Relaxed structures: Pt5NiCu6

One point defect at a time was put into Pt5NiCu6: Cu vacancy (next to 4 Cu, 1 Ni and 7 Pt); Ni-on-Pt antisite (site 1 of 3); Pt vacancy (site 3 of 3). The perfect cell has 36 atoms. Its lattice was held, and the atoms relaxed.

Pt5NiCu6 (Immm), relaxed in r2SCAN:
{"group": "Immm", "cell": {"a": 3.804, "b": 7.247, "c": 11.416}, "sites": [["Cu", "4h", 0, 0.2508, 0.5], ["Cu", "8l", 0, 0.2483, 0.1646], ["Ni", "2a", 0, 0, 0], ["Pt", "2d", 0, 0.5, 0], ["Pt", "4i", 0, 0, 0.3305], ["Pt", "4j", 0, 0.5, 0.3424]]}

A neutral Cu vacancy (next to 4 Cu, 1 Ni and 7 Pt) in Pt5NiCu6 (Immm), 36-atom cell, spin-polarized, relaxed in r2SCAN:
35
Lattice="0 7.2472 0 5.7061 -3.6236 -5.7082 -5.7061 3.6236 -5.7082" pbc="T T T"
Cu -0.002 1.804 -9.533
Pt 1.902 3.628 -9.484
Cu -0.037 5.44 -9.522
Pt -0.002 0.005 -7.636
Cu -1.906 1.818 -7.59
Cu 1.902 1.812 -7.582
Cu -1.916 5.431 -7.617
Cu 1.902 5.427 -7.593
Pt -3.804 3.61 -7.52
Pt -0.008 3.617 -7.505
Pt 3.812 3.617 -7.505
Cu 3.814 -1.81 -5.72
Pt 1.902 -0.04 -5.685
Pt 5.703 0.005 -5.707
Cu 0.019 1.811 -5.684
Cu 3.785 1.811 -5.684
Ni -1.897 3.623 -5.707
Ni 5.701 3.623 -5.707
Ni 1.902 3.661 -5.689
Cu -3.804 5.441 -5.724
Cu -0.01 5.437 -5.72
Pt -1.899 7.252 -5.707
Cu -3.804 9.059 -5.713
Pt -3.804 3.615 -3.913
Pt 0.036 3.667 -3.911
Pt 3.769 3.667 -3.911
Pt 3.767 -0.048 -3.779
Cu -1.865 1.817 -3.814
Cu 1.902 1.819 -3.823
Cu -1.9 5.427 -3.824
Pt 0.037 7.199 -3.779
Pt 1.902 3.657 -1.953
Cu 0.014 1.808 -1.909
Pt -1.9 3.629 -1.928
Cu 0.004 5.441 -1.882

A neutral Cu vacancy (next to 4 Cu, 1 Ni and 7 Pt) in Pt5NiCu6 (Immm), 36-atom cell, spin-polarized, relaxed in PBEsol:
35
Lattice="0 7.1919 0 5.6845 -3.596 -5.686 -5.6845 3.596 -5.686" pbc="T T T"
Cu 0 1.782 -9.503
Pt 1.895 3.606 -9.45
Cu -0.049 5.409 -9.498
Pt -0.005 0.004 -7.61
Cu -1.911 5.383 -7.583
Cu 1.895 5.379 -7.557
Cu -1.895 1.811 -7.541
Cu 1.895 1.807 -7.542
Pt -3.79 3.578 -7.499
Pt -0.009 3.59 -7.498
Pt 3.799 3.59 -7.498
Cu 3.79 -1.81 -5.705
Pt 1.895 -0.036 -5.667
Pt 5.679 -0.001 -5.682
Cu 0.019 1.812 -5.661
Cu 3.771 1.812 -5.661
Ni -1.886 3.6 -5.681
Ni 1.895 3.618 -5.678
Ni 5.676 3.6 -5.681
Cu -3.79 5.385 -5.7
Cu -0.001 5.382 -5.705
Pt -1.889 7.191 -5.682
Cu -3.79 9 -5.685
Pt -3.79 3.584 -3.88
Pt 0.05 3.653 -3.88
Pt 3.739 3.653 -3.88
Pt 3.746 -0.059 -3.766
Cu -1.846 1.813 -3.812
Cu 1.895 1.809 -3.81
Cu -1.894 5.378 -3.817
Pt 0.044 7.133 -3.766
Cu 0.016 1.787 -1.896
Pt -1.89 3.6 -1.924
Pt 1.895 3.635 -1.939
Cu 0 5.407 -1.855

A neutral Ni-on-Pt antisite (site 1 of 3) in Pt5NiCu6 (Immm), 36-atom cell, relaxed in r2SCAN:
{"group": "Immm", "cell": {"a": 7.247, "b": 11.412, "c": 11.416}, "sites": [["Cu", "4f", 0.2496, 0.5, 0], ["Cu", "8m", 0.2489, 0, 0.1611], ["Cu", "8n", 0.2494, 0.3373, 0.5], ["Cu", "16o", 0.2487, 0.3327, 0.1656], ["Ni", "2a", 0, 0, 0], ["Ni", "2b", 0, 0.5, 0.5], ["Ni", "4g", 0, 0.3331, 0], ["Pt", "4h", 0, 0.1677, 0.5], ["Pt", "4i", 0, 0, 0.3302], ["Pt", "4j", 0, 0.5, 0.1581], ["Pt", "8l", 0, 0.1676, 0.1583], ["Pt", "8l", 0, 0.3383, 0.335]]}

A neutral Ni-on-Pt antisite (site 1 of 3) in Pt5NiCu6 (Immm), 36-atom cell, relaxed in PBEsol:
{"group": "Immm", "cell": {"a": 7.192, "b": 11.369, "c": 11.372}, "sites": [["Cu", "4e", 0.2486, 0, 0], ["Cu", "8m", 0.2491, 0.5, 0.1611], ["Cu", "8n", 0.2499, 0.337, 0], ["Cu", "16o", 0.2484, 0.1672, 0.1655], ["Ni", "2c", 0, 0, 0.5], ["Ni", "2d", 0, 0.5, 0], ["Ni", "4g", 0, 0.1669, 0], ["Pt", "4h", 0, 0.3325, 0.5], ["Pt", "4i", 0, 0, 0.1594], ["Pt", "4j", 0, 0.5, 0.3305], ["Pt", "8l", 0, 0.1624, 0.335], ["Pt", "8l", 0, 0.3326, 0.1594]]}

A neutral Pt vacancy (site 3 of 3) in Pt5NiCu6 (Immm), 36-atom cell, relaxed in r2SCAN:
{"group": "Imm2", "cell": {"a": 7.247, "b": 11.412, "c": 11.416}, "sites": [["Cu", "4c", 0.2389, 0.5, 0.9931], ["Cu", "4c", 0.2482, 0, 0.8348], ["Cu", "4c", 0.2493, 0.5, 0.6666], ["Cu", "8e", 0.2426, 0.337, 0.8366], ["Cu", "8e", 0.2488, 0.3329, 0.1645], ["Cu", "8e", 0.2493, 0.1668, 0.0004], ["Ni", "2a", 0, 0, 0.9994], ["Ni", "4d", 0, 0.3321, 0.001], ["Pt", "2a", 0, 0, 0.3315], ["Pt", "2a", 0, 0, 0.6684], ["Pt", "2b", 0, 0.5, 0.155], ["Pt", "2b", 0, 0.5, 0.5007], ["Pt", "4d", 0, 0.1653, 0.1595], ["Pt", "4d", 0, 0.1657, 0.4995], ["Pt", "4d", 0, 0.1683, 0.8418], ["Pt", "4d", 0, 0.3331, 0.3305], ["Pt", "4d", 0, 0.3366, 0.6723]]}

A neutral Pt vacancy (site 3 of 3) in Pt5NiCu6 (Immm), 36-atom cell, relaxed in PBEsol:
{"group": "Imm2", "cell": {"a": 7.192, "b": 11.369, "c": 11.372}, "sites": [["Cu", "4c", 0.2379, 0, 0.0067], ["Cu", "4c", 0.248, 0.5, 0.1653], ["Cu", "4c", 0.2489, 0, 0.3331], ["Cu", "8e", 0.2419, 0.1626, 0.1636], ["Cu", "8e", 0.2483, 0.3332, 0.9997], ["Cu", "8e", 0.2485, 0.1671, 0.8355], ["Ni", "2b", 0, 0.5, 0.0006], ["Ni", "4d", 0, 0.1679, 0.9988], ["Pt", "2a", 0, 0, 0.4993], ["Pt", "2a", 0, 0, 0.8434], ["Pt", "2b", 0, 0.5, 0.3322], ["Pt", "2b", 0, 0.5, 0.668], ["Pt", "4d", 0, 0.1639, 0.3288], ["Pt", "4d", 0, 0.1672, 0.669], ["Pt", "4d", 0, 0.3317, 0.1594], ["Pt", "4d", 0, 0.3344, 0.5007], ["Pt", "4d", 0, 0.3349, 0.8394]]}
